Relaxed structures: MgZn7O8

In MgZn7O8, one O atom in 24 (site 7 of 8) was replaced by N, F or P. All runs used one cell of 48 atoms, in which the atoms and the lattice relaxed.

F substituting for O (site 7 of 8) in MgZn7O8 (P3m1), 1 in 24, relaxed in PBEsol:
{"group": "P31m", "cell": {"a": 5.628, "c": 20.91}, "sites": [["F", "1a", 0, 0, 0.9712], ["Mg", "1a", 0, 0, 0.1255], ["Mg", "2b", "1/3", "2/3", 0.1271], ["O", "1a", 0, 0, 0.2198], ["O", "1a", 0, 0, 0.4707], ["O", "1a", 0, 0, 0.7203], ["O", "2b", "1/3", "2/3", 0.2208], ["O", "2b", "1/3", "2/3", 0.4707], ["O", "2b", "1/3", "2/3", 0.7189], ["O", "2b", "1/3", "2/3", 0.9686], ["O", "3c", 0, 0.6649, 0.8439], ["O", "3c", 0, 0.6663, 0.0961], ["O", "3c", 0, 0.6668, 0.3461], ["O", "3c", 0, 0.6673, 0.5951], ["Zn", "1a", 0, 0, 0.3763], ["Zn", "1a", 0, 0, 0.6245], ["Zn", "1a", 0, 0, 0.8631], ["Zn", "2b", "1/3", "2/3", 0.3762], ["Zn", "2b", "1/3", "2/3", 0.6235], ["Zn", "2b", "1/3", "2/3", 0.8725], ["Zn", "3c", 0, 0.6388, 0.0035], ["Zn", "3c", 0, 0.6641, 0.7473], ["Zn", "3c", 0, 0.6669, 0.5002], ["Zn", "3c", 0, 0.6675, 0.2523]]}

P substituting for O (site 7 of 8) in MgZn7O8 (P3m1), 1 in 24, spin-polarized, relaxed in PBEsol:
{"group": "P31m", "cell": {"a": 5.633, "c": 21.084}, "sites": [["Mg", "1a", 0, 0, 0.1225], ["Mg", "2b", "1/3", "2/3", 0.1326], ["O", "1a", 0, 0, 0.2188], ["O", "1a", 0, 0, 0.4703], ["O", "1a", 0, 0, 0.7179], ["O", "2b", "1/3", "2/3", 0.2256], ["O", "2b", "1/3", "2/3", 0.4697], ["O", "2b", "1/3", "2/3", 0.7147], ["O", "2b", "1/3", "2/3", 0.9699], ["O", "3c", 0, 0.6546, 0.1016], ["O", "3c", 0, 0.6561, 0.8387], ["O", "3c", 0, 0.6682, 0.3469], ["O", "3c", 0, 0.6682, 0.5928], ["P", "1a", 0, 0, 0.9672], ["Zn", "1a", 0, 0, 0.377], ["Zn", "1a", 0, 0, 0.6237], ["Zn", "1a", 0, 0, 0.8606], ["Zn", "2b", "1/3", "2/3", 0.3758], ["Zn", "2b", "1/3", "2/3", 0.6214], ["Zn", "2b", "1/3", "2/3", 0.873], ["Zn", "3c", 0, 0.6293, 0.0084], ["Zn", "3c", 0, 0.6612, 0.7451], ["Zn", "3c", 0, 0.6666, 0.4992], ["Zn", "3c", 0, 0.672, 0.2535]]}
